AuIn4 (I41/a)

This crystal was derived from AuSn4 (Aea2) by relaxing it anew from a structure of space group I41/a, then replacing Sn by In.

r2SCAN: meta-GGA DFT (VASP), gave the structure
PBEsol: plane-wave DFT (VASP), relaxed for itself
MACE-MPA-0: machine-learned potential, relaxed for itself

Computing times, on virtual CPUs of a shared Intel Xeon server
Method | k-points | One run
r2SCAN (VASP) | 7×7×7 | 3.8 min on 8 CPUs
PBEsol (VASP) | 7×7×7 | 5.1 min on 2 CPUs
SCAN+rVV10 (VASP) | 7×7×7 | 6.9 min on 6 CPUs
MACE-MPA-0 | n/a | under 1 s on 1 CPU
One run is the wall time to compute the 10-atom cell from scratch, at fixed geometry with those k-points, plus any analysis of its bands, orbitals and charges, which differs between methods.

The density of states is a broadened average over interpolated bands, and can be 20% or more from the value at the Fermi level itself.

The crystal is tetragonal (I41/a). Its primitive cell in POSCAR format:
AuIn4
1.0
-3.1307 3.1307 6.2992
3.1307 -3.1307 6.2992
3.1307 3.1307 -6.2992
In Au
8 2
Direct
0.1152 0.0219 0.4557
0.6348 0.2281 0.0443
0.7719 0.8161 0.4067
0.9781 0.4339 0.0933
0.5661 0.6594 0.5443
0.1839 0.5906 0.9557
0.4094 0.3652 0.5933
0.3406 0.8848 0.9067
0.75 0.25 0.5
0 0 0

Property | Method and value
Formation energy (eV/atom) | r2SCAN gives −0.151, PBEsol gives −0.115, MACE-MPA-0 gives −0.117
Volume per atom (Å³) | r2SCAN gives 24.70, PBEsol gives 24.03, MACE-MPA-0 gives 25.58
Bulk modulus (GPa) | MACE-MPA-0 gives 40
Density of states at E_F (states/eV per atom) | r2SCAN gives 0.40, PBEsol gives 0.41

It has no band gap in r2SCAN, and the states at the Fermi level are mainly In p and In s.

At 0 K, MACE-MPA-0 finds no imaginary vibration in a supercell of 80 atoms.